Tetragonal In4PAsSb2 from first principles

This crystal was built from In4PAsSb2 (P-4m2; itself made from InAs by substitution) by rearranging the As and Sb atoms into a pattern of space group I-42m.

How was it computed?
We optimised the atoms and lattice with plane-wave r2SCAN in VASP, keeping the symmetry. We then ran the hybrid HSE06 (VASP) on the result. For comparison we relaxed it with PBEsol (VASP).

Computing times, on virtual CPUs of a shared Intel Xeon server
Method | k-points | One run
r2SCAN (VASP) | 4×4×4 | not given
r2SCAN (GPAW) | 4×4×4 | 28 min on 8 CPUs
PBEsol (VASP) | 4×4×4 | not given
revPBE0 (VASP) | 2×2×2 | not given
HSE06 (VASP) | 2×2×2 | not given
One run is the wall time to compute the 16-atom cell from scratch, at fixed geometry with those k-points, plus any analysis of its bands, orbitals and charges, which differs between methods.

Spin-orbit coupling is left out of the properties listed below, though the crystal holds Sb. The formation energy's elemental references include orthorhombic P.

Where are the atoms?
{"space_group": "I-42m (No. 121)", "abc_angstrom": [6.287, 6.287, 25.064], "angles": [90, 90, 90], "sites": [["P", "4d", 0, 0.5, 0.25], ["Sb", "4c", 0, 0.5, 0], ["In", "8i", 0.2374, 0.2374, 0.1948], ["In", "8i", 0.2572, 0.2572, 0.4319], ["As", "4e", 0, 0, 0.1303], ["Sb", "4e", 0, 0, 0.3673]]}

What does the calculation predict?
Band gap (eV): r2SCAN gives 0.08, HSE06 gives 0.36, PBEsol gives 0.00
Formation energy (eV/atom): r2SCAN gives −0.280, PBEsol gives −0.107
Volume per atom (Å³): r2SCAN gives 30.96, PBEsol gives 30.54

The r2SCAN gap is so narrow that the bands may be crossed or inverted. revPBE0 typically makes a semiconductor's gap 0.6 eV too wide. The hybrid revPBE0 in the program VASP disagrees on the band gap, giving 0.93 eV.

What is known of its stability?
At 0 K, the machine-learned potential PET-OMat-S finds no imaginary vibration in a supercell of 64 atoms.